Relaxed structures: Li3Sb

A uniaxial stress strained Li3Sb along [111]. Positive strain is tensile. The atoms and the rest of the lattice relaxed, so that the only stress is the imposed one.

Li3Sb (Fm-3m), relaxed in LDA (VASP):
{"group": "Fm-3m", "cell": {"a": 6.396}, "sites": [["Li", "4b", 0, 0, 0.5], ["Li", "8c", 0.25, 0.25, 0.25], ["Sb", "4a", 0, 0, 0]]}

Li3Sb (Fm-3m), relaxed in revTPSS (VASP):
{"group": "Fm-3m", "cell": {"a": 6.486}, "sites": [["Li", "4b", 0, 0, 0.5], ["Li", "8c", 0.25, 0.25, 0.25], ["Sb", "4a", 0, 0, 0]]}

Li3Sb (Fm-3m), relaxed in vdW-DF-cx (SIESTA):
{"group": "Fm-3m", "cell": {"a": 6.587}, "sites": [["Li", "4b", 0, 0, 0.5], ["Li", "8c", 0.25, 0.25, 0.25], ["Sb", "4a", 0, 0, 0]]}

Li3Sb (Fm-3m), -1% uniaxial strain along [111], relaxed in r2SCAN (VASP):
{"group": "R-3m", "cell": {"a": 4.619, "c": 11.2}, "sites": [["Li", "3b", 0, 0, 0.5], ["Li", "6c", 0, 0, 0.2499], ["Sb", "3a", 0, 0, 0]]}

Li3Sb (Fm-3m), -1% uniaxial strain along [111], relaxed in PBEsol (GPAW):
{"group": "R-3m", "cell": {"a": 4.603, "c": 11.161}, "sites": [["Li", "3b", 0, 0, 0.5], ["Li", "6c", 0, 0, 0.2499], ["Sb", "3a", 0, 0, 0]]}

Li3Sb (Fm-3m), -1% uniaxial strain along [111], relaxed in LDA (VASP):
{"group": "R-3m", "cell": {"a": 4.523, "c": 10.968}, "sites": [["Li", "3b", 0, 0, 0.5], ["Li", "6c", 0, 0, 0.2499], ["Sb", "3a", 0, 0, 0]]}

Li3Sb (Fm-3m), -1% uniaxial strain along [111], relaxed in revTPSS (VASP):
{"group": "R-3m", "cell": {"a": 4.587, "c": 11.121}, "sites": [["Li", "3b", 0, 0, 0.5], ["Li", "6c", 0, 0, 0.2499], ["Sb", "3a", 0, 0, 0]]}

Li3Sb (Fm-3m), -1% uniaxial strain along [111], relaxed in vdW-DF-cx (SIESTA):
{"group": "R-3m", "cell": {"a": 4.656, "c": 11.294}, "sites": [["Li", "3b", 0, 0, 0.5], ["Li", "6c", 0, 0, 0.2499], ["Sb", "3a", 0, 0, 0]]}

Li3Sb (Fm-3m), -0.5% uniaxial strain along [111], relaxed in r2SCAN (VASP):
{"group": "R-3m", "cell": {"a": 4.619, "c": 11.257}, "sites": [["Li", "3b", 0, 0, 0.5], ["Li", "6c", 0, 0, 0.2499], ["Sb", "3a", 0, 0, 0]]}

Li3Sb (Fm-3m), -0.5% uniaxial strain along [111], relaxed in PBEsol (GPAW):
{"group": "R-3m", "cell": {"a": 4.603, "c": 11.217}, "sites": [["Li", "3b", 0, 0, 0.5], ["Li", "6c", 0, 0, 0.25], ["Sb", "3a", 0, 0, 0]]}

Li3Sb (Fm-3m), -0.5% uniaxial strain along [111], relaxed in LDA (VASP):
{"group": "R-3m", "cell": {"a": 4.523, "c": 11.023}, "sites": [["Li", "3b", 0, 0, 0.5], ["Li", "6c", 0, 0, 0.25], ["Sb", "3a", 0, 0, 0]]}

Li3Sb (Fm-3m), -0.5% uniaxial strain along [111], relaxed in revTPSS (VASP):
{"group": "R-3m", "cell": {"a": 4.587, "c": 11.177}, "sites": [["Li", "3b", 0, 0, 0.5], ["Li", "6c", 0, 0, 0.2499], ["Sb", "3a", 0, 0, 0]]}

Li3Sb (Fm-3m), -0.5% uniaxial strain along [111], relaxed in vdW-DF-cx (SIESTA):
{"group": "R-3m", "cell": {"a": 4.657, "c": 11.351}, "sites": [["Li", "3b", 0, 0, 0.5], ["Li", "6c", 0, 0, 0.25], ["Sb", "3a", 0, 0, 0]]}

Li3Sb (Fm-3m), +0.5% uniaxial strain along [111], relaxed in r2SCAN (VASP):
{"group": "R-3m", "cell": {"a": 4.619, "c": 11.37}, "sites": [["Li", "3b", 0, 0, 0.5], ["Li", "6c", 0, 0, 0.25], ["Sb", "3a", 0, 0, 0]]}

Li3Sb (Fm-3m), +0.5% uniaxial strain along [111], relaxed in PBEsol (GPAW):
{"group": "R-3m", "cell": {"a": 4.602, "c": 11.33}, "sites": [["Li", "3b", 0, 0, 0.5], ["Li", "6c", 0, 0, 0.2501], ["Sb", "3a", 0, 0, 0]]}

Li3Sb (Fm-3m), +0.5% uniaxial strain along [111], relaxed in LDA (VASP):
{"group": "R-3m", "cell": {"a": 4.523, "c": 11.134}, "sites": [["Li", "3b", 0, 0, 0.5], ["Li", "6c", 0, 0, 0.2501], ["Sb", "3a", 0, 0, 0]]}

Li3Sb (Fm-3m), +0.5% uniaxial strain along [111], relaxed in revTPSS (VASP):
{"group": "R-3m", "cell": {"a": 4.586, "c": 11.29}, "sites": [["Li", "3b", 0, 0, 0.5], ["Li", "6c", 0, 0, 0.25], ["Sb", "3a", 0, 0, 0]]}

Li3Sb (Fm-3m), +0.5% uniaxial strain along [111], relaxed in vdW-DF-cx (SIESTA):
{"group": "R-3m", "cell": {"a": 4.657, "c": 11.465}, "sites": [["Li", "3b", 0, 0, 0.5], ["Li", "6c", 0, 0, 0.2501], ["Sb", "3a", 0, 0, 0]]}

Li3Sb (Fm-3m), +1% uniaxial strain along [111], relaxed in r2SCAN (VASP):
{"group": "R-3m", "cell": {"a": 4.619, "c": 11.426}, "sites": [["Li", "3b", 0, 0, 0.5], ["Li", "6c", 0, 0, 0.2504], ["Sb", "3a", 0, 0, 0]]}

Li3Sb (Fm-3m), +1% uniaxial strain along [111], relaxed in PBEsol (GPAW):
{"group": "R-3m", "cell": {"a": 4.602, "c": 11.386}, "sites": [["Li", "3b", 0, 0, 0.5], ["Li", "6c", 0, 0, 0.2502], ["Sb", "3a", 0, 0, 0]]}

Li3Sb (Fm-3m), +1% uniaxial strain along [111], relaxed in LDA (VASP):
{"group": "R-3m", "cell": {"a": 4.522, "c": 11.189}, "sites": [["Li", "3b", 0, 0, 0.5], ["Li", "6c", 0, 0, 0.2502], ["Sb", "3a", 0, 0, 0]]}

Li3Sb (Fm-3m), +1% uniaxial strain along [111], relaxed in revTPSS (VASP):
{"group": "R-3m", "cell": {"a": 4.586, "c": 11.346}, "sites": [["Li", "3b", 0, 0, 0.5], ["Li", "6c", 0, 0, 0.2505], ["Sb", "3a", 0, 0, 0]]}

Li3Sb (Fm-3m), +1% uniaxial strain along [111], relaxed in vdW-DF-cx (SIESTA):
{"group": "R-3m", "cell": {"a": 4.656, "c": 11.522}, "sites": [["Li", "3b", 0, 0, 0.5], ["Li", "6c", 0, 0, 0.2503], ["Sb", "3a", 0, 0, 0]]}

Li3Sb (Fm-3m), +1% uniaxial strain along [111], other dimensions held, relaxed in r2SCAN (VASP):
{"group": "R-3m", "cell": {"a": 4.619, "c": 11.426}, "sites": [["Li", "3b", 0, 0, 0.5], ["Li", "6c", 0, 0, 0.2504], ["Sb", "3a", 0, 0, 0]]}

Li3Sb (Fm-3m), +1% uniaxial strain along [111], other dimensions held, relaxed in PBEsol (GPAW):
{"group": "R-3m", "cell": {"a": 4.602, "c": 11.386}, "sites": [["Li", "3b", 0, 0, 0.5], ["Li", "6c", 0, 0, 0.2502], ["Sb", "3a", 0, 0, 0]]}

Li3Sb (Fm-3m), +1% uniaxial strain along [111], other dimensions held, relaxed in LDA (VASP):
{"group": "R-3m", "cell": {"a": 4.523, "c": 11.189}, "sites": [["Li", "3b", 0, 0, 0.5], ["Li", "6c", 0, 0, 0.2502], ["Sb", "3a", 0, 0, 0]]}

Li3Sb (Fm-3m), +1% uniaxial strain along [111], other dimensions held, relaxed in revTPSS (VASP):
{"group": "R-3m", "cell": {"a": 4.586, "c": 11.346}, "sites": [["Li", "3b", 0, 0, 0.5], ["Li", "6c", 0, 0, 0.2505], ["Sb", "3a", 0, 0, 0]]}

Li3Sb (Fm-3m), +1% uniaxial strain along [111], other dimensions held, relaxed in vdW-DF-cx (SIESTA):
{"group": "R-3m", "cell": {"a": 4.657, "c": 11.522}, "sites": [["Li", "3b", 0, 0, 0.5], ["Li", "6c", 0, 0, 0.2503], ["Sb", "3a", 0, 0, 0]]}
